Computed properties of Fe5Si (P-3m1)

The starting structure is a calculated one from the Alexandria database (agm005545950).

Method
PBEsol: plane-wave DFT (our DFT code), gave the structure
HSE06: hybrid DFT (our DFT code), at the PBEsol geometry
r2SCAN+SOC: meta-GGA DFT (VASP), at the PBEsol geometry
MACE-MPA-0: machine-learned potential, relaxed for itself

Computing times, on virtual CPUs of a shared AMD EPYC server
Method | k-points | One run
PBEsol (our DFT code) | 11×11×8 | 44 s on 1 CPU
r2SCAN (VASP) | 11×11×8 | not given
r2SCAN+SOC (VASP) | 11×11×8 | not given
HSE06 (our DFT code) | 10×10×8 | 39 s on 12 CPUs
MACE-MPA-0 | n/a | under 1 s on 1 CPU
PBEsol+DMFT (w2dynamics) | 10×10×8 | not given
One run is the wall time to compute the 6-atom cell from scratch, at fixed geometry with those k-points, plus any analysis of its bands, orbitals and charges, which differs between methods. DMFT's k-points and times are for primitive cells, which can have fewer atoms, and one run covers its bands and all the iterations of its loop.

HSE06 tends to make a metal's bands too wide and its moments too large, so a GGA is often nearer to measurement. The density of states is a broadened average over interpolated bands, and can be 20% or more from the value at the Fermi level itself. Bulk Fe5Si was computed with parallel spins. At its relaxed geometry under PBEsol, one antiparallel start ends about 25 meV per magnetic atom higher, and no other order was tried.

Structure
The crystal is trigonal (P-3m1). Its primitive cell in fractional coordinates:
a, b, c = 3.925, 3.925, 4.813 Å; α, β, γ = 90°, 90°, 120°
Si 0 0 0.5
Fe 0 0 0
Fe 0.3333 0.6667 0.168
Fe 0.6667 0.3333 0.832
Fe 0.3333 0.6667 0.6676
Fe 0.6667 0.3333 0.3324

Properties
Formation energy (eV/atom): PBEsol gives −0.252, MACE-MPA-0 gives −0.183
Spin moment per atom (μB): PBEsol gives 1.57, HSE06 gives 2.24, r2SCAN+SOC gives 1.92
Volume per atom (Å³): PBEsol gives 10.70, MACE-MPA-0 gives 11.45
Bulk modulus (GPa): PBEsol gives 232, MACE-MPA-0 gives 191
Density of states at E_F (states/eV per atom): PBEsol gives 0.80, HSE06 gives 0.37, r2SCAN+SOC gives 0.70
Shear modulus (GPa): PBEsol gives 99, MACE-MPA-0 gives 86

It has no band gap in PBEsol, and the states at the Fermi level are mainly Fe d. It has none in HSE06 either. Dynamical mean-field theory (PBEsol+DMFT in w2dynamics; U = 6.6 eV and J = 0.82 eV on Fe d) describes the paramagnet at 600 K. Such results depend on U and J. The paramagnet is a bad metal, in which d electrons of Fe scatter too strongly to form quasiparticles, so it has no mass enhancement. It has unscreened d moments of up to 2.2 μB.

Stability
At 0 K, PBEsol finds no imaginary vibration at the zone centre.